Magnetic moments of NaMnSiO4 (Pnma)

The starting structure is that of LiCrSiO4 (Pnma), with Cr replaced by Mn, and Li replaced by Na.

Method
VASP relaxed the atoms and the lattice in PBE+U, with PBE PAW potentials (O, Na_pv, Si, Mn_pv), a 520 eV cutoff, Gaussian smearing of 0.05 eV, U = 3.9 eV on Mn d and 2×4×5 k-points along the computed cell's own vectors. r2SCAN was run once at that geometry, with no U, from the same starting spins. The spins are collinear and spin–orbit coupling is left out, so no moment has an orbital part. An atom's moment is the part within a sphere round it, so the atoms' moments needn't add up to the cell's. In a test, such moments on V to Ni lay typically 0.2 to 0.4 μB from measured ordered moments. In a test, a search of spin orders like the one below ended with antiparallel spins for three in four known antiferromagnets, and with parallel ones for seven in eight ferromagnets.

Computing times, on virtual CPUs of a shared Intel Xeon server
Method | k-points | Work | Runs | Total CPU time
PBE+U (VASP) | 2×4×5 | 1 cell of 28 atoms, relaxed | 4 | 1.9 h
r2SCAN (VASP) | 2×4×5 | 1 cell of 28 atoms, fixed geometry | 1 | 65 min
A total includes any relaxation, mostly from another method's geometry, and further runs for band edges, spin states, other properties or references, whose cells and meshes can differ.

The PBE+U formation energy is against the pure elements, each relaxed by the same method but with no U on Mn. It includes the fitted corrections of Wang et al. (2021) that the Materials Project uses: −0.687 eV for each O and −1.668 eV for each Mn. In a test on known compounds, such values lay typically 0.05 eV per atom from measured enthalpies, and over 0.18 in one case of ten. It doesn't show whether the crystal is stable against other compounds.

Structure
The crystal is orthorhombic (Pnma). Its 28-atom cell in POSCAR format:
NaMnSiO4
1.0
10.2333 0 0
0 6.2093 0
0 0 5.0816
O Na Si Mn
16 4 4 4
Direct
0.0474 0.25 0.1376
0.5474 0.25 0.3624
0.4526 0.75 0.6376
0.9526 0.75 0.8624
0.6219 0.75 0.2249
0.1219 0.75 0.2751
0.8781 0.25 0.7249
0.3781 0.25 0.7751
0.8216 0.043 0.1949
0.8216 0.457 0.1949
0.3216 0.457 0.3051
0.3216 0.043 0.3051
0.6784 0.543 0.6949
0.6784 0.957 0.6949
0.1784 0.957 0.8051
0.1784 0.543 0.8051
0.5 0 0
0 0 0.5
0 0.5 0.5
0.5 0.5 0
0.892 0.25 0.0463
0.392 0.25 0.4537
0.608 0.75 0.5463
0.108 0.75 0.9537
0.2878 0.75 0.4611
0.2122 0.25 0.9611
0.7878 0.75 0.0389
0.7122 0.25 0.5389

Spin moments in μB, in the same order of atoms:
PBE+U: −0.02 −0.02 −0.02 −0.02 −0.03 −0.03 −0.03 −0.03 0.00 0.00 0.00 0.00 0.00 0.00 0.00 0.00 0.00 0.00 0.00 0.00 0.01 0.01 0.01 0.01 3.90 3.90 3.90 3.90
r2SCAN: 0.00 0.00 0.00 0.00 −0.01 −0.01 −0.01 −0.01 0.03 0.03 0.03 0.03 0.03 0.03 0.03 0.03 0.00 0.00 0.00 0.00 0.01 0.01 0.01 0.01 3.77 3.77 3.77 3.77

Results
Net spin moment of the 28-atom cell: PBE+U gives 16.00 μB, r2SCAN gives 16.00 μB
Formation energy: PBE+U gives −2.560 eV/atom
Volume: PBE+U gives 11.53 Å³ per atom

In PBE+U the state given has parallel spins, and a gap at the computed k-points. Its spins started with sizes of 5 μB on Mn. The crystal was first relaxed from a start with parallel spins, and two other patterns of signs were then tried at that geometry. The first state is the one given. The nearest other had antiparallel spins that cancel, and lay within 1 meV per atom of Mn of it, above or below. So small a difference leaves the true order open. The relaxation kept the symmetry of the atoms and their starting spins. Any distortions of under 0.02 Å were then averaged out.